Relaxed structures: Cd2ZnS2Se

In Cd2ZnS2Se, every Cd atom was replaced by Mg or Hg. Each began in the structure of Cd2ZnS2Se, and the atoms and the lattice relaxed within its symmetry.

Cd2ZnS2Se (I4mm), unstable to distortion according to a learned potential, relaxed in r2SCAN (VASP):
{"group": "I4mm", "cell": {"a": 3.869, "c": 16.107}, "sites": [["Cd", "2a", 0, 0, 0.6713], ["Cd", "2a", 0, 0, 0.998], ["S", "2a", 0, 0, 0.1758], ["S", "2a", 0, 0, 0.8331], ["Se", "2a", 0, 0, 0.4942], ["Zn", "2a", 0, 0, 0.3276]]}

Cd2ZnS2Se (I4mm), unstable to distortion according to a learned potential, relaxed in LDA (GPAW):
{"group": "I4mm", "cell": {"a": 3.775, "c": 15.789}, "sites": [["Cd", "2a", 0, 0, 0.6711], ["Cd", "2a", 0, 0, 0.9992], ["S", "2a", 0, 0, 0.1749], ["S", "2a", 0, 0, 0.8332], ["Se", "2a", 0, 0, 0.4938], ["Zn", "2a", 0, 0, 0.3278]]}

Cd2ZnS2Se (I4mm), unstable to distortion according to a learned potential, relaxed in OFR2 (VASP):
{"group": "I4mm", "cell": {"a": 3.838, "c": 15.997}, "sites": [["Cd", "2a", 0, 0, 0.671], ["Cd", "2a", 0, 0, 0.9989], ["S", "2a", 0, 0, 0.1753], ["S", "2a", 0, 0, 0.8331], ["Se", "2a", 0, 0, 0.4938], ["Zn", "2a", 0, 0, 0.328]]}

Mg2ZnS2Se (I4mm), unstable to distortion according to a learned potential, relaxed in LDA (GPAW):
{"group": "I4mm", "cell": {"a": 3.665, "c": 15.411}, "sites": [["Mg", "2a", 0, 0, 0.6724], ["Mg", "2a", 0, 0, 0.9985], ["S", "2a", 0, 0, 0.1706], ["S", "2a", 0, 0, 0.8333], ["Se", "2a", 0, 0, 0.497], ["Zn", "2a", 0, 0, 0.3283]]}

Mg2ZnS2Se (I4mm), unstable to distortion according to a learned potential, relaxed in OFR2 (VASP):
{"group": "I4mm", "cell": {"a": 3.697, "c": 15.562}, "sites": [["Mg", "2a", 0, 0, 0.6725], ["Mg", "2a", 0, 0, 0.9981], ["S", "2a", 0, 0, 0.17], ["S", "2a", 0, 0, 0.8332], ["Se", "2a", 0, 0, 0.4981], ["Zn", "2a", 0, 0, 0.3282]]}

Hg2ZnS2Se (I4mm), unstable to distortion according to a learned potential, relaxed in PBEsol (VASP):
{"group": "I4mm", "cell": {"a": 3.836, "c": 16.362}, "sites": [["Hg", "2a", 0, 0, 0.6719], ["Hg", "2a", 0, 0, 0.9972], ["S", "2a", 0, 0, 0.1787], ["S", "2a", 0, 0, 0.8325], ["Se", "2a", 0, 0, 0.4924], ["Zn", "2a", 0, 0, 0.3273]]}

Hg2ZnS2Se (I4mm), unstable to distortion according to a learned potential, relaxed in LDA (GPAW):
{"group": "I4mm", "cell": {"a": 3.802, "c": 16.115}, "sites": [["Hg", "2a", 0, 0, 0.6714], ["Hg", "2a", 0, 0, 0.998], ["S", "2a", 0, 0, 0.1783], ["S", "2a", 0, 0, 0.8326], ["Se", "2a", 0, 0, 0.4922], ["Zn", "2a", 0, 0, 0.3276]]}

Hg2ZnS2Se (I4mm), unstable to distortion according to a learned potential, relaxed in OFR2 (VASP):
{"group": "I4mm", "cell": {"a": 3.845, "c": 16.448}, "sites": [["Hg", "2a", 0, 0, 0.6718], ["Hg", "2a", 0, 0, 0.9969], ["S", "2a", 0, 0, 0.1795], ["S", "2a", 0, 0, 0.8324], ["Se", "2a", 0, 0, 0.4917], ["Zn", "2a", 0, 0, 0.3277]]}

Hg2ZnS2Se (I4mm), held on the lattice of Cd2ZnS2Se, relaxed in r2SCAN (VASP):
{"group": "I4mm", "cell": {"a": 3.869, "c": 16.11}, "sites": [["Hg", "2a", 0, 0, 0.6711], ["Hg", "2a", 0, 0, 0.9988], ["S", "2a", 0, 0, 0.1784], ["S", "2a", 0, 0, 0.8325], ["Se", "2a", 0, 0, 0.4916], ["Zn", "2a", 0, 0, 0.3277]]}

Hg2ZnS2Se (I4mm), held on the lattice of Cd2ZnS2Se, relaxed in PBEsol (VASP):
{"group": "I4mm", "cell": {"a": 3.826, "c": 15.999}, "sites": [["Hg", "2a", 0, 0, 0.6709], ["Hg", "2a", 0, 0, 0.9992], ["S", "2a", 0, 0, 0.1774], ["S", "2a", 0, 0, 0.8327], ["Se", "2a", 0, 0, 0.492], ["Zn", "2a", 0, 0, 0.3279]]}

Hg2ZnS2Se (I4mm), held on the lattice of Cd2ZnS2Se, relaxed in LDA (GPAW):
{"group": "I4mm", "cell": {"a": 3.775, "c": 15.788}, "sites": [["Hg", "2a", 0, 0, 0.6705], ["Hg", "2a", 0, 0, 0.9996], ["S", "2a", 0, 0, 0.1772], ["S", "2a", 0, 0, 0.8328], ["Se", "2a", 0, 0, 0.4918], ["Zn", "2a", 0, 0, 0.3282]]}

Hg2ZnS2Se (I4mm), held on the lattice of Cd2ZnS2Se, relaxed in OFR2 (VASP):
{"group": "I4mm", "cell": {"a": 3.838, "c": 15.993}, "sites": [["Hg", "2a", 0, 0, 0.6704], ["Hg", "2a", 0, 0, 0.9994], ["S", "2a", 0, 0, 0.1779], ["S", "2a", 0, 0, 0.8326], ["Se", "2a", 0, 0, 0.4915], ["Zn", "2a", 0, 0, 0.3281]]}
